Relaxed structures: Sr5Mg

The outermost plane of Sr on both faces of a (10-10) film of Sr5Mg was replaced by Ca, Cd or Ba. The film has 12 atoms in its cell. They relaxed, at the in-plane lattice that an earlier step gave it.

A (10-10) film of Sr5Mg, about 12 Å thick ({11-20} on the underlying hexagonal axes), relaxed in PBEsol (GPAW):
12
Lattice="6.9877 0 0 0 6.5441 0 0 0 23.0861" pbc="T T F"
Sr 6.325 0 6.262
Sr 2.472 3.272 6.552
Sr 5.856 3.272 8.548
Mg 3.62 0 8.72
Sr 0.148 0 10.372
Sr 2.542 3.272 10.467
Sr 6.035 3.272 12.619
Sr 3.642 0 12.714
Mg 0.126 0 14.366
Sr 2.362 3.272 14.538
Sr 5.966 3.272 16.535
Sr 2.831 0 16.824

A (10-10) film of Sr5Mg, about 12 Å thick ({11-20} on the underlying hexagonal axes), with Ca for the outermost Sr, relaxed in PBEsol (GPAW):
12
Lattice="6.9877 0 0 0 6.5441 0 0 0 23.5544" pbc="T T F"
Ca 6.528 0 6.805
Sr 2.391 3.272 6.784
Sr 5.815 3.272 8.778
Mg 3.61 0 8.9
Sr 0.124 0 10.643
Sr 2.496 3.272 10.685
Sr 3.618 0 12.911
Sr 5.989 3.272 12.869
Mg 0.116 0 14.654
Sr 2.321 3.272 14.777
Ca 3.034 0 16.749
Sr 5.884 3.272 16.771

A (10-10) film of Sr5Mg, about 12 Å thick ({11-20} on the underlying hexagonal axes), with Cd for the outermost Sr, relaxed in PBEsol (GPAW):
12
Lattice="6.9877 0 0 0 6.5441 0 0 0 23.5544" pbc="T T F"
Sr 2.127 3.272 6.73
Cd 0.648 0 7.652
Sr 5.726 3.272 8.57
Mg 3.383 0 8.938
Sr 2.339 3.272 10.619
Sr 6.741 0 10.753
Sr 3.247 0 12.801
Sr 5.833 3.272 12.935
Mg 6.877 0 14.617
Sr 2.232 3.272 14.985
Cd 4.142 0 15.902
Sr 5.62 3.272 16.824

A (10-10) film of Sr5Mg, about 12 Å thick ({11-20} on the underlying hexagonal axes), with Ba for the outermost Sr, relaxed in PBEsol (GPAW):
12
Lattice="6.9877 0 0 0 6.5441 0 0 0 23.5544" pbc="T T F"
Ba 6.334 0 6.343
Sr 2.543 3.272 6.734
Sr 5.884 3.272 8.767
Mg 3.566 0 8.878
Sr 0.09 0 10.628
Sr 2.546 3.272 10.671
Sr 3.583 0 12.926
Sr 6.039 3.272 12.883
Mg 0.073 0 14.677
Sr 2.39 3.272 14.787
Sr 6.037 3.272 16.82
Ba 2.841 0 17.211
